Relaxed structures: Sc3BIn

In Sc3BIn, one B atom in 7 was replaced by C or N. All runs used one cell of 35 atoms, in which the atoms and the lattice relaxed.

Sc3BIn (R-3m), relaxed in PBEsol (VASP):
{"group": "R-3m", "cell": {"a": 6.561, "c": 8.027}, "sites": [["B", "3b", 0, 0, 0.5], ["In", "3a", 0, 0, 0], ["Sc", "9e", 0, 0.5, 0]]}

C substituting for B in Sc3BIn (R-3m), 1 in 7, relaxed in PBEsol (VASP):
{"group": "R-3", "cell": {"a": 17.283, "c": 7.993}, "sites": [["B", "18f", 0.0473, 0.2371, 0.1683], ["C", "3b", 0, 0, 0.5], ["In", "3a", 0, 0, 0], ["In", "18f", 0.0475, 0.2373, 0.6665], ["Sc", "9e", 0, 0.5, 0], ["Sc", "18f", 0.0233, 0.1166, 0.3367], ["Sc", "18f", 0.0236, 0.6188, 0.3327], ["Sc", "18f", 0.0714, 0.8574, 0.0001]]}

N substituting for B in Sc3BIn (R-3m), 1 in 7, relaxed in PBEsol (VASP):
{"group": "R-3", "cell": {"a": 17.23, "c": 7.97}, "sites": [["B", "18f", 0.047, 0.2362, 0.1696], ["In", "3a", 0, 0, 0], ["In", "18f", 0.0473, 0.2364, 0.6661], ["N", "3b", 0, 0, 0.5], ["Sc", "9e", 0, 0.5, 0], ["Sc", "18f", 0.0232, 0.1162, 0.3376], ["Sc", "18f", 0.0235, 0.6187, 0.3324], ["Sc", "18f", 0.0714, 0.8575, 0.0002]]}
